Relaxed structures: Pb

In pure Pb, a fraction x of the Pb atoms was replaced by Sn. Every composition used one cell of 4 atoms, and the atoms and the lattice relaxed.

SnPb3 (Pm-3m), relaxed in PBEsol (VASP):
{"group": "Pm-3m", "cell": {"a": 4.887}, "sites": [["Pb", "3c", 0, 0.5, 0.5], ["Sn", "1a", 0, 0, 0]]}

SnPb3 (Pm-3m), relaxed in LDA (GPAW):
{"group": "Pm-3m", "cell": {"a": 4.83}, "sites": [["Pb", "3c", 0, 0.5, 0.5], ["Sn", "1a", 0, 0, 0]]}

SnPb3 (Pm-3m), relaxed in LAK (VASP):
{"group": "Pm-3m", "cell": {"a": 5.13}, "sites": [["Pb", "3c", 0, 0.5, 0.5], ["Sn", "1a", 0, 0, 0]]}

SnPb (P4/mmm), relaxed in PBEsol (VASP):
{"group": "P4/mmm", "cell": {"a": 3.407, "c": 4.874}, "sites": [["Pb", "1d", 0.5, 0.5, 0.5], ["Sn", "1a", 0, 0, 0]]}

SnPb (P4/mmm), relaxed in LDA (GPAW):
{"group": "P4/mmm", "cell": {"a": 3.389, "c": 4.766}, "sites": [["Pb", "1d", 0.5, 0.5, 0.5], ["Sn", "1a", 0, 0, 0]]}

SnPb (P4/mmm), relaxed in LAK (VASP):
{"group": "P4/mmm", "cell": {"a": 3.564, "c": 5.128}, "sites": [["Pb", "1d", 0.5, 0.5, 0.5], ["Sn", "1a", 0, 0, 0]]}

Sn3Pb (Pm-3m), relaxed in LDA (GPAW):
{"group": "Pm-3m", "cell": {"a": 4.735}, "sites": [["Pb", "1b", 0.5, 0.5, 0.5], ["Sn", "3d", 0, 0, 0.5]]}

Sn3Pb (Pm-3m), relaxed in LAK (VASP):
{"group": "Pm-3m", "cell": {"a": 4.998}, "sites": [["Pb", "1b", 0.5, 0.5, 0.5], ["Sn", "3d", 0, 0, 0.5]]}

Sn (Fm-3m), relaxed in PBEsol (VASP):
{"group": "Fm-3m", "cell": {"a": 4.729}, "sites": [["Sn", "4a", 0, 0, 0]]}
